Relaxed structures: ScCuO2

In ScCuO2, one Sc atom in 13 was replaced by Cd, Sn or Pb. All runs used one cell of 52 atoms, in which the atoms and the lattice relaxed.

Cd substituting for Sc in ScCuO2 (R-3m), 1 in 13, spin-polarized, relaxed in r2SCAN:
{"group": "R-3", "cell": {"a": 11.627, "c": 17.098}, "sites": [["Cd", "3a", 0, 0, 0], ["Cu", "3b", 0, 0, 0.5], ["Cu", "18f", 0.0252, 0.4351, 0.1663], ["Cu", "18f", 0.0561, 0.8633, 0.8313], ["O", "6c", 0, 0, 0.3936], ["O", "18f", 0.0251, 0.4374, 0.0599], ["O", "18f", 0.026, 0.4357, 0.2727], ["O", "18f", 0.0501, 0.8719, 0.7253], ["O", "18f", 0.0568, 0.8612, 0.9369], ["Sc", "18f", 0.0258, 0.4358, 0.6676], ["Sc", "18f", 0.0509, 0.8714, 0.3339]]}

Cd substituting for Sc in ScCuO2 (R-3m), 1 in 13, spin-polarized, relaxed in PBEsol:
{"group": "R-3", "cell": {"a": 11.577, "c": 17.007}, "sites": [["Cd", "3b", 0, 0, 0.5], ["Cu", "3a", 0, 0, 0], ["Cu", "18f", 0.0247, 0.5908, 0.6664], ["Cu", "18f", 0.0577, 0.196, 0.331], ["O", "6c", 0, 0, 0.1064], ["O", "18f", 0.0249, 0.5877, 0.5599], ["O", "18f", 0.0258, 0.5904, 0.7728], ["O", "18f", 0.0502, 0.1783, 0.2251], ["O", "18f", 0.0569, 0.1956, 0.4367], ["Sc", "18f", 0.0258, 0.59, 0.1678], ["Sc", "18f", 0.051, 0.1795, 0.834]]}

Cd substituting for Sc in ScCuO2 (R-3m), 1 in 13, spin-polarized, relaxed in r2SCAN+rVV10:
{"group": "R-3", "cell": {"a": 11.579, "c": 17.082}, "sites": [["Cd", "3b", 0, 0, 0.5], ["Cu", "3a", 0, 0, 0], ["Cu", "18f", 0.025, 0.59, 0.6664], ["Cu", "18f", 0.056, 0.1925, 0.3313], ["O", "6c", 0, 0, 0.1062], ["O", "18f", 0.025, 0.5877, 0.56], ["O", "18f", 0.0258, 0.5902, 0.7726], ["O", "18f", 0.05, 0.1781, 0.2253], ["O", "18f", 0.0568, 0.1953, 0.4367], ["Sc", "18f", 0.0259, 0.5901, 0.1677], ["Sc", "18f", 0.0509, 0.1796, 0.834]]}

Sn substituting for Sc in ScCuO2 (R-3m), 1 in 13, spin-polarized, relaxed in r2SCAN:
{"group": "R-3", "cell": {"a": 11.659, "c": 17.057}, "sites": [["Cu", "3b", 0, 0, 0.5], ["Cu", "18f", 0.0249, 0.435, 0.1667], ["Cu", "18f", 0.0542, 0.8669, 0.8319], ["O", "6c", 0, 0, 0.3933], ["O", "18f", 0.0251, 0.4371, 0.0597], ["O", "18f", 0.0256, 0.4357, 0.2735], ["O", "18f", 0.0502, 0.8719, 0.7252], ["O", "18f", 0.0544, 0.8663, 0.9389], ["Sc", "18f", 0.0225, 0.4332, 0.6674], ["Sc", "18f", 0.0507, 0.8715, 0.334], ["Sn", "3a", 0, 0, 0]]}

Sn substituting for Sc in ScCuO2 (R-3m), 1 in 13, spin-polarized, relaxed in PBEsol:
{"group": "R-3", "cell": {"a": 11.616, "c": 16.962}, "sites": [["Cu", "3a", 0, 0, 0], ["Cu", "18f", 0.0248, 0.5905, 0.6667], ["Cu", "18f", 0.0557, 0.1904, 0.3316], ["O", "6c", 0, 0, 0.1068], ["O", "18f", 0.025, 0.5877, 0.5597], ["O", "18f", 0.0255, 0.59, 0.7736], ["O", "18f", 0.0501, 0.1782, 0.225], ["O", "18f", 0.0549, 0.1892, 0.4386], ["Sc", "18f", 0.0222, 0.5892, 0.1675], ["Sc", "18f", 0.0507, 0.1792, 0.8341], ["Sn", "3b", 0, 0, 0.5]]}

Sn substituting for Sc in ScCuO2 (R-3m), 1 in 13, spin-polarized, relaxed in r2SCAN+rVV10:
{"group": "R-3", "cell": {"a": 11.613, "c": 17.038}, "sites": [["Cu", "3a", 0, 0, 0], ["Cu", "18f", 0.0248, 0.5898, 0.6667], ["Cu", "18f", 0.0543, 0.1874, 0.3318], ["O", "6c", 0, 0, 0.1066], ["O", "18f", 0.0251, 0.5879, 0.5599], ["O", "18f", 0.0254, 0.5898, 0.7735], ["O", "18f", 0.0502, 0.1783, 0.2253], ["O", "18f", 0.0544, 0.1879, 0.4388], ["Sc", "18f", 0.0226, 0.5893, 0.1674], ["Sc", "18f", 0.0507, 0.1792, 0.834], ["Sn", "3b", 0, 0, 0.5]]}

Pb substituting for Sc in ScCuO2 (R-3m), 1 in 13, spin-polarized, relaxed in r2SCAN:
{"group": "R-3", "cell": {"a": 11.712, "c": 17.075}, "sites": [["Cu", "3a", 0, 0, 0], ["Cu", "18f", 0.026, 0.59, 0.6665], ["Cu", "18f", 0.0557, 0.1936, 0.3306], ["O", "6c", 0, 0, 0.1066], ["O", "18f", 0.025, 0.5867, 0.5596], ["O", "18f", 0.0257, 0.59, 0.7732], ["O", "18f", 0.049, 0.177, 0.2245], ["O", "18f", 0.0586, 0.2015, 0.4363], ["Pb", "3b", 0, 0, 0.5], ["Sc", "18f", 0.0208, 0.5891, 0.1679], ["Sc", "18f", 0.0502, 0.179, 0.8344]]}

Pb substituting for Sc in ScCuO2 (R-3m), 1 in 13, spin-polarized, relaxed in PBEsol:
{"group": "R-3", "cell": {"a": 11.666, "c": 16.979}, "sites": [["Cu", "3a", 0, 0, 0], ["Cu", "18f", 0.026, 0.5907, 0.6665], ["Cu", "18f", 0.057, 0.1967, 0.3303], ["O", "6c", 0, 0, 0.1066], ["O", "18f", 0.0249, 0.5864, 0.5596], ["O", "18f", 0.0256, 0.5901, 0.7732], ["O", "18f", 0.0489, 0.1769, 0.2243], ["O", "18f", 0.0591, 0.2025, 0.4361], ["Pb", "3b", 0, 0, 0.5], ["Sc", "18f", 0.0207, 0.5891, 0.1681], ["Sc", "18f", 0.0502, 0.179, 0.8345]]}

Pb substituting for Sc in ScCuO2 (R-3m), 1 in 13, spin-polarized, relaxed in r2SCAN+rVV10:
{"group": "R-3", "cell": {"a": 11.664, "c": 17.057}, "sites": [["Cu", "3b", 0, 0, 0.5], ["Cu", "18f", 0.0257, 0.4358, 0.1665], ["Cu", "18f", 0.0556, 0.8624, 0.8306], ["O", "6c", 0, 0, 0.3936], ["O", "18f", 0.0249, 0.4383, 0.0598], ["O", "18f", 0.0255, 0.4356, 0.2731], ["O", "18f", 0.049, 0.872, 0.7245], ["O", "18f", 0.0587, 0.8574, 0.9362], ["Pb", "3a", 0, 0, 0], ["Sc", "18f", 0.0209, 0.4317, 0.6679], ["Sc", "18f", 0.0502, 0.8711, 0.3344]]}
